Trigonal Sn3Ge2CPb2 from first principles

Sn3Ge2CPb2 was modelled from Sn3Ge3Si2 (R3m; itself made from Ge by substitution) by replacing Si by Pb, then replacing 33.3% of the Ge by C in an ordered pattern.

Method
PBEsol: plane-wave DFT (our DFT code), gave the structure
HSE06: hybrid DFT (our DFT code), relaxed for itself
PET-MAD-S 1.6: machine-learned potential, relaxed for itself

Computing times, on virtual CPUs of a shared AMD EPYC server
Method | k-points | One run
PBEsol (our DFT code) | 9×9×9 | 2.1 min on 1 CPU
SCAN+rVV10 (VASP) | 9×9×9 | not given
r2SCAN (our DFT code) | 9×9×9 | 2 min on 1 CPU
HSE06 (our DFT code) | 7×7×7 | 79 s on 12 CPUs
PET-MAD-S 1.6 | n/a | under 1 s on 1 CPU
One run is the wall time to compute the 8-atom cell from scratch, at fixed geometry with those k-points, plus any analysis of its bands, orbitals and charges, which differs between methods.

The formation energy's elemental references include diamond-cubic C. HSE06 tends to make a metal's bands too wide and its moments too large, so a GGA is often nearer to measurement. The density of states is a broadened average over interpolated bands, and can be 20% or more from the value at the Fermi level itself.

Properties
Formation energy (eV/atom): PBEsol gives 0.506, HSE06 gives 0.541, PET-MAD-S 1.6 gives 0.480
Volume per atom (Å³): PBEsol gives 28.57, HSE06 gives 28.80, PET-MAD-S 1.6 gives 29.01
Bulk modulus (GPa): PBEsol gives 45, PET-MAD-S 1.6 gives 44
Density of states within 0.4 eV of E_F (states/eV per atom): PBEsol gives 0.26, HSE06 gives 0.20
Shear modulus (GPa): PBEsol gives 19, PET-MAD-S 1.6 gives 15
Debye temperature from elasticity (K): PBEsol gives 185, PET-MAD-S 1.6 gives 164

It has no band gap in PBEsol. It has none in HSE06 either.

Stability
At 0 K, PBEsol finds no imaginary vibration at the zone centre. In PBEsol it is unstable against its elements.

Structure
The crystal is trigonal (R3m). Its primitive cell in extended XYZ format, in Å:
8
Lattice="2.1386 3.7042 0 -2.1386 3.7042 0 0 -2.4694 14.4284" pbc="T T T"
Pb 0 4.939 13.913
Pb 0 2.469 10.189
C 0 0 13.29
Ge 0 0 11.355
Ge 0 4.939 6.348
Sn 0 2.469 7.275
Sn 0 4.939 3.708
Sn 0 0 2.456